Relaxed structures: Ti2AlN

Films of Ti2AlN with (10-10) faces were cut to different thicknesses. Each has the bulk's composition, and bare surfaces. The in-plane lattice was held at the bulk's, and all atoms relaxed.

The (10-10) surface of Ti2AlN (P63/mmc), 5.1 Å film, relaxed in r2SCAN:
16
Lattice="2.9776 0 0 0 13.6095 0 0 0 17.2794" pbc="T T F"
Al 0 3.402 5.655
Ti 0 8.663 7.2
Ti 0 11.751 7.2
N 1.489 7.324 7.384
N 1.489 13.091 7.384
Ti 0 0.885 7.755
Ti 0 5.92 7.755
Al 1.489 3.402 7.911
Al 0 10.207 9.368
Ti 1.489 7.69 9.524
Ti 1.489 12.724 9.524
N 0 0.519 9.895
N 0 6.286 9.895
Ti 1.489 1.858 10.08
Ti 1.489 4.946 10.08
Al 1.489 10.207 11.624

The (10-10) surface of Ti2AlN (P63/mmc), 5.1 Å film, relaxed in PBEsol:
16
Lattice="2.9649 0 0 0 13.5269 0 0 0 17.2794" pbc="T T F"
Al 0 3.382 5.669
Ti 0 8.597 7.193
Ti 0 11.694 7.193
N 1.482 7.266 7.383
N 1.482 13.024 7.383
Ti 0 0.876 7.77
Ti 0 5.888 7.77
Al 1.482 3.382 7.931
Al 0 10.145 9.349
Ti 1.482 7.639 9.509
Ti 1.482 12.651 9.509
N 0 0.503 9.897
N 0 6.261 9.897
Ti 1.482 1.833 10.086
Ti 1.482 4.93 10.086
Al 1.482 10.145 11.61

The (10-10) surface of Ti2AlN (P63/mmc), 7.7 Å film, relaxed in r2SCAN:
24
Lattice="2.9776 0 0 0 13.6095 0 0 0 19.8471" pbc="T T F"
Al 0 3.402 6.439
Ti 0 8.433 6.794
Ti 0 11.981 6.794
N 1.489 7.155 7.264
N 1.489 13.26 7.264
Ti 0 0.911 7.979
Ti 0 5.894 7.979
Al 1.489 3.402 8.749
Al 0 10.207 8.732
Ti 1.489 8.013 9.239
Ti 1.489 12.401 9.239
N 0 0 9.924
N 0 6.805 9.924
Ti 1.489 1.208 10.608
Ti 1.489 5.597 10.608
Al 0 3.402 11.115
Al 1.489 10.207 11.098
Ti 0 7.715 11.868
Ti 0 12.699 11.868
N 1.489 0.35 12.583
N 1.489 6.455 12.583
Ti 0 1.628 13.053
Ti 0 5.177 13.053
Al 0 10.207 13.408

The (10-10) surface of Ti2AlN (P63/mmc), 7.7 Å film, relaxed in PBEsol:
24
Lattice="2.9649 0 0 0 13.5269 0 0 0 19.8471" pbc="T T F"
Al 0 3.382 6.464
Ti 0 8.331 6.786
Ti 0 11.959 6.786
N 1.482 7.07 7.269
N 1.482 13.22 7.269
Ti 0 0.912 8.006
Ti 0 5.852 8.006
Al 0 10.145 8.688
Al 1.482 3.382 8.781
Ti 1.482 7.955 9.22
Ti 1.482 12.336 9.22
N 0 0 9.924
N 0 6.763 9.924
Ti 1.482 1.191 10.627
Ti 1.482 5.572 10.627
Al 1.482 10.145 11.066
Al 0 3.382 11.159
Ti 0 7.675 11.841
Ti 0 12.615 11.841
N 1.482 0.307 12.578
N 1.482 6.457 12.578
Ti 0 1.568 13.061
Ti 0 5.195 13.061
Al 0 10.145 13.383

The (10-10) surface of Ti2AlN (P63/mmc), 10.3 Å film, relaxed in r2SCAN:
32
Lattice="2.9776 0 0 0 13.6095 0 0 0 22.4147" pbc="T T F"
Al 0 3.402 6.588
Ti 0 8.258 6.696
Ti 0 12.156 6.696
N 1.489 7.029 7.245
N 1.489 13.385 7.245
Ti 0 0.979 8.05
Ti 0 5.826 8.05
Al 0 10.207 8.495
Al 1.489 3.402 8.948
Ti 1.489 8.022 9.151
Ti 1.489 12.392 9.151
N 0 6.821 9.917
N 0 13.594 9.917
Ti 1.489 1.151 10.714
Ti 1.489 5.654 10.714
Al 1.489 10.207 10.927
Al 0 3.402 11.488
Ti 0 7.955 11.701
Ti 0 12.459 11.701
N 1.489 0.016 12.498
N 1.489 6.789 12.498
Ti 0 1.218 13.264
Ti 0 5.587 13.264
Al 0 10.207 13.467
Al 1.489 3.402 13.92
Ti 1.489 7.784 14.365
Ti 1.489 12.631 14.365
N 0 0.224 15.169
N 0 6.581 15.169
Ti 1.489 1.453 15.719
Ti 1.489 5.351 15.719
Al 1.489 10.207 15.827

The (10-10) surface of Ti2AlN (P63/mmc), 10.3 Å film, relaxed in PBEsol:
32
Lattice="2.9649 0 0 0 13.5269 0 0 0 22.4147" pbc="T T F"
Al 0 3.382 6.602
Ti 0 8.174 6.703
Ti 0 12.117 6.703
N 1.482 6.958 7.261
N 1.482 13.332 7.261
Ti 0 0.974 8.077
Ti 0 5.789 8.077
Al 0 10.145 8.474
Al 1.482 3.382 8.966
Ti 1.482 7.964 9.149
Ti 1.482 12.326 9.149
N 0 6.779 9.922
N 0 13.512 9.922
Ti 1.482 1.136 10.726
Ti 1.482 5.628 10.726
Al 1.482 10.145 10.917
Al 0 3.382 11.498
Ti 0 7.899 11.689
Ti 0 12.391 11.689
N 1.482 0.015 12.492
N 1.482 6.748 12.492
Ti 0 1.201 13.266
Ti 0 5.563 13.266
Al 0 10.145 13.449
Al 1.482 3.382 13.941
Ti 1.482 7.738 14.338
Ti 1.482 12.553 14.338
N 0 0.195 15.154
N 0 6.569 15.154
Ti 1.482 1.41 15.712
Ti 1.482 5.353 15.712
Al 1.482 10.145 15.813

The (10-10) surface of Ti2AlN (P63/mmc), 12.8 Å film, relaxed in r2SCAN:
40
Lattice="2.9776 0 0 0 13.6095 0 0 0 24.9824" pbc="T T F"
Al 0 3.402 6.605
Ti 0 8.235 6.679
Ti 0 12.18 6.679
N 1.489 7.007 7.236
N 1.489 13.408 7.236
Ti 0 0.992 8.051
Ti 0 5.812 8.051
Al 0 10.207 8.462
Al 1.489 3.402 8.98
Ti 1.489 8.005 9.13
Ti 1.489 12.409 9.13
N 0 0.002 9.907
N 0 6.803 9.907
Ti 1.489 1.154 10.737
Ti 1.489 5.651 10.737
Al 1.489 10.207 10.889
Al 0 3.402 11.572
Ti 0 7.973 11.668
Ti 0 12.442 11.668
N 1.489 0 12.491
N 1.489 6.805 12.491
Ti 0 1.168 13.314
Ti 0 5.637 13.314
Al 0 10.207 13.411
Al 1.489 3.402 14.093
Ti 1.489 7.959 14.245
Ti 1.489 12.456 14.245
N 0 6.807 15.075
N 0 13.608 15.075
Ti 1.489 1.2 15.852
Ti 1.489 5.604 15.852
Al 1.489 10.207 16.002
Al 0 3.402 16.521
Ti 0 7.797 16.931
Ti 0 12.617 16.931
N 1.489 0.202 17.746
N 1.489 6.603 17.746
Ti 0 1.43 18.303
Ti 0 5.375 18.303
Al 0 10.207 18.377

The (10-10) surface of Ti2AlN (P63/mmc), 12.8 Å film, relaxed in PBEsol:
40
Lattice="2.9649 0 0 0 13.5269 0 0 0 24.9824" pbc="T T F"
Al 0 3.382 6.623
Ti 0 8.151 6.692
Ti 0 12.14 6.692
N 1.482 6.938 7.257
N 1.482 13.352 7.257
Ti 0 0.987 8.084
Ti 0 5.776 8.084
Al 0 10.145 8.444
Al 1.482 3.382 9.002
Ti 1.482 7.949 9.136
Ti 1.482 12.342 9.136
N 0 -0.001 9.919
N 0 6.764 9.919
Ti 1.482 1.138 10.752
Ti 1.482 5.625 10.752
Al 1.482 10.145 10.882
Al 0 3.382 11.576
Ti 0 7.917 11.667
Ti 0 12.374 11.667
N 1.482 0 12.491
N 1.482 6.763 12.491
Ti 0 1.153 13.315
Ti 0 5.61 13.315
Al 0 10.145 13.406
Al 1.482 3.382 14.101
Ti 1.482 7.902 14.23
Ti 1.482 12.389 14.23
N 0 0.001 15.064
N 0 6.763 15.064
Ti 1.482 1.185 15.846
Ti 1.482 5.578 15.846
Al 1.482 10.145 15.981
Al 0 3.382 16.538
Ti 0 7.751 16.898
Ti 0 12.54 16.898
N 1.482 0.175 17.725
N 1.482 6.589 17.725
Ti 0 1.387 18.29
Ti 0 5.376 18.29
Al 0 10.145 18.359
